Computed properties of BaSr2Ru3O9 (Cmmm)

The starting structure is that of SrRuO3 (Pm-3m), with 1/3 of the Sr replaced by Ba in one ordered arrangement.

Structure relaxed by PBE in the program VASP. Relaxed separately: the machine-learned potential SevenNet-l3i5 and MS2 (VASP).

Computing times, on virtual CPUs of a shared server
Method | k-points | Work | Runs | Total CPU time
PBE (VASP) | 6×6×7 | 5 cells of 15 atoms, relaxed | 19 | 17 h
MS2 (VASP) | 6×6×7 | 2 cells of 15 atoms, relaxed | 9 | 24 h
SevenNet-l3i5 | n/a | 5 cells of 15 atoms, relaxed, some with phonons and elastic constants | 53 | 1.3 min
This crystal was computed as one of a series. A total includes any relaxation, mostly from another method's geometry, and further runs for band edges, spin states, other properties or references, whose cells and meshes can differ.

A machine-learned potential finds that this structure, once disturbed, distorts and gains at least 12 meV per atom. The density of states is a broadened average over interpolated bands, and can be 20% or more from the value at the Fermi level itself. PBE often misses the gap of magnetic compounds like this one. The spins were started parallel, and another order may lie lower.

Orthorhombic, Cmmm (No. 65), with a = 5.638 Å, b = 16.906 Å, c = 4.003 Å
O 4e (1/4, 1/4, 0), 8p (0.256, 0.0858, 0), 4j (0, 0.1709, 1/2), 2c (0, 1/2, 1/2)
Sr 4j (0, 0.3321, 1/2)
Ru 4i (0, 0.1673, 0), 2b (0, 1/2, 0)
Ba 2d (0, 0, 1/2)

At 0 K, SevenNet-l3i5 finds it unstable, with imaginary vibration at the zone centre (down to 93i cm⁻¹).

Property | PBE | SevenNet-l3i5 | MS2
Formation energy (eV/atom) | −1.778 | −1.722 | n/a
Spin moment per atom (μB) | 0.36 | n/a | 0.40
Volume per atom (Å³) | 12.72 | 12.91 | 12.43
Bulk modulus (GPa) | n/a | 164 | n/a
Density of states within 0.4 eV of E_F (states/eV per atom) | 0.54 | n/a | 0.31

It has no band gap in PBE, and the states at the Fermi level are mainly Ru d and O p.